Relaxed structures: Si

One point defect at a time was put into pure Si: Si vacancy (site 1 of 3); Si vacancy (site 2 of 3); Si vacancy (site 3 of 3). The perfect cell has 60 atoms. Its lattice was held, and the atoms relaxed.

A neutral Si vacancy (site 1 of 3) in Si (Cmcm), 60-atom cell, spin-polarized, relaxed in PBEsol:
59
Lattice="0 -10.6946 0 -9.5625 -5.3473 0 0 0 -12.6527" pbc="T T T"
Si -3.818 -8.08 -11.962
Si -1.919 -2.732 -11.962
Si -9.553 -13.413 -11.928
Si -5.747 -13.413 -11.928
Si -7.65 -8.054 -11.949
Si -9.552 -15.714 -11.49
Si -7.65 -10.35 -11.524
Si -3.839 -10.368 -11.486
Si -5.748 -5.019 -11.49
Si -1.898 -5.021 -11.486
Si -1.914 -11.442 -10.671
Si -3.823 -6.094 -10.671
Si -9.535 -11.414 -10.615
Si -5.765 -11.414 -10.615
Si -7.65 -6.091 -10.611
Si -1.884 -11.483 -8.328
Si -7.65 -6.221 -8.264
Si -3.853 -6.135 -8.328
Si -9.463 -11.33 -8.245
Si -5.837 -11.33 -8.245
Si -9.515 -15.728 -7.529
Si -3.805 -10.426 -7.486
Si -1.933 -5.078 -7.486
Si -5.785 -5.034 -7.529
Si -7.65 -10.101 -7.141
Si -3.855 -8.133 -7.051
Si -1.883 -2.786 -7.051
Si -9.547 -13.407 -7.045
Si -5.753 -13.407 -7.045
Si -9.398 -8.091 -5.848
Si -5.902 -8.091 -5.848
Si -7.65 -13.356 -5.615
Si -1.913 -7.981 -5.637
Si -3.824 -2.634 -5.637
Si -9.514 -5.767 -5.275
Si -5.786 -5.767 -5.275
Si -3.823 -11.024 -5.184
Si -1.914 -5.676 -5.184
Si -7.65 -11.113 -5.015
Si -1.866 -10.008 -4.361
Si -7.65 -4.665 -4.357
Si -3.872 -4.661 -4.361
Si -9.557 -9.937 -4.335
Si -5.743 -9.937 -4.335
Si -5.73 -9.897 -1.987
Si -1.904 -9.922 -2
Si -7.65 -4.573 -2
Si -3.834 -4.575 -2
Si -0.007 -4.55 -1.987
Si -7.65 -10.974 -1.157
Si -3.824 -10.978 -1.134
Si -9.558 -5.629 -1.131
Si -5.742 -5.629 -1.131
Si -1.913 -5.63 -1.134
Si -7.65 -13.27 -0.697
Si -5.737 -7.919 -0.691
Si -1.897 -7.928 -0.695
Si -3.841 -2.58 -0.695
Si 0 -2.571 -0.691

A neutral Si vacancy (site 2 of 3) in Si (Cmcm), 60-atom cell, spin-polarized, relaxed in PBEsol:
59
Lattice="0 -10.6946 0 -9.5625 -5.3473 0 0 0 -12.6527" pbc="T T T"
Si -9.553 -13.382 -11.989
Si -5.747 -13.382 -11.989
Si -7.65 -8.054 -11.995
Si -3.842 -8.028 -11.99
Si -1.896 -2.68 -11.99
Si -9.532 -15.68 -11.578
Si -5.768 -4.986 -11.578
Si -7.65 -10.341 -11.478
Si -3.826 -10.33 -11.499
Si -1.911 -4.982 -11.499
Si -1.884 -11.396 -10.671
Si -7.65 -6.075 -10.705
Si -3.854 -6.049 -10.671
Si -5.732 -11.435 -10.629
Si -0.005 -6.087 -10.629
Si -7.65 -6.18 -8.369
Si -5.737 -11.564 -8.263
Si -1.875 -11.478 -8.295
Si 0 -6.216 -8.263
Si -3.863 -6.131 -8.295
Si -9.492 -15.815 -7.389
Si -7.65 -10.493 -7.445
Si -3.818 -10.455 -7.437
Si -5.808 -5.12 -7.389
Si -1.919 -5.108 -7.437
Si -7.65 -8.2 -7.091
Si -3.828 -8.142 -7.008
Si -1.91 -2.795 -7.008
Si -9.47 -13.526 -6.88
Si -5.83 -13.526 -6.88
Si -9.526 -7.975 -5.649
Si -5.774 -7.975 -5.649
Si -1.9 -8.016 -5.604
Si -3.837 -2.668 -5.604
Si -7.65 -13.425 -5.258
Si -7.65 -11.075 -5.131
Si -3.706 -11.058 -5.143
Si -9.066 -5.725 -5.113
Si -6.234 -5.725 -5.113
Si -2.031 -5.711 -5.143
Si -5.693 -9.96 -4.353
Si -1.655 -10.02 -4.357
Si -4.083 -4.673 -4.357
Si -0.045 -4.613 -4.353
Si -7.65 -4.339 -2.323
Si -5.735 -9.875 -2.006
Si -1.895 -9.889 -2.022
Si -3.842 -4.542 -2.022
Si -0.002 -4.527 -2.006
Si -9.477 -5.547 -1.261
Si -5.823 -5.547 -1.261
Si -7.65 -10.932 -1.132
Si -3.819 -10.941 -1.148
Si -1.918 -5.594 -1.148
Si -7.65 -13.232 -0.759
Si -9.547 -7.854 -0.765
Si -5.753 -7.854 -0.765
Si -1.911 -7.894 -0.73
Si -3.827 -2.547 -0.73

A neutral Si vacancy (site 3 of 3) in Si (Cmcm), 60-atom cell, relaxed in PBEsol:
59
Lattice="0 -10.6946 0 -9.5625 -5.3473 0 0 0 -12.6527" pbc="T T T"
Si -7.65 -8.116 -11.977
Si -9.547 -13.479 -11.948
Si -5.753 -13.479 -11.948
Si -3.831 -8.117 -11.936
Si -1.907 -2.77 -11.936
Si -7.65 -10.413 -11.571
Si -9.553 -15.774 -11.488
Si -3.841 -10.409 -11.476
Si -5.747 -5.08 -11.488
Si -1.896 -5.062 -11.476
Si -9.526 -11.492 -10.656
Si -5.774 -11.492 -10.656
Si -1.921 -11.473 -10.644
Si -7.65 -6.179 -10.614
Si -3.816 -6.126 -10.644
Si -9.128 -11.488 -8.341
Si -6.172 -11.488 -8.341
Si -2.036 -11.43 -8.299
Si -3.701 -6.082 -8.299
Si -7.65 -6.349 -8.244
Si -4.098 -10.39 -7.517
Si -0.005 -10.448 -7.483
Si -5.732 -5.101 -7.483
Si -1.64 -5.042 -7.517
Si -9.522 -13.465 -7.116
Si -5.778 -13.465 -7.116
Si -3.859 -8.086 -7.043
Si -1.879 -2.739 -7.043
Si -7.65 -8.304 -6.684
Si -7.65 -13.096 -5.709
Si -1.898 -7.93 -5.707
Si -3.839 -2.583 -5.707
Si -7.65 -10.635 -5.454
Si -5.666 -7.85 -5.503
Si -0.071 -2.503 -5.503
Si -3.862 -10.979 -5.23
Si -1.876 -5.632 -5.23
Si -9.561 -5.55 -5.155
Si -5.739 -5.55 -5.155
Si -1.95 -9.886 -4.36
Si -3.787 -4.538 -4.36
Si -5.721 -9.888 -4.309
Si -0.016 -4.541 -4.309
Si -7.65 -4.415 -4.342
Si -5.736 -9.962 -1.976
Si -1.929 -9.942 -1.994
Si -7.65 -4.601 -1.998
Si -3.808 -4.595 -1.994
Si -0.002 -4.614 -1.976
Si -7.65 -11.045 -1.183
Si -5.731 -5.669 -1.153
Si -0.007 -0.322 -1.153
Si -3.83 -11.026 -1.122
Si -1.907 -5.678 -1.122
Si -7.65 -13.328 -0.694
Si -5.732 -7.963 -0.696
Si -1.914 -7.973 -0.668
Si -3.824 -2.626 -0.668
Si -0.006 -2.615 -0.696
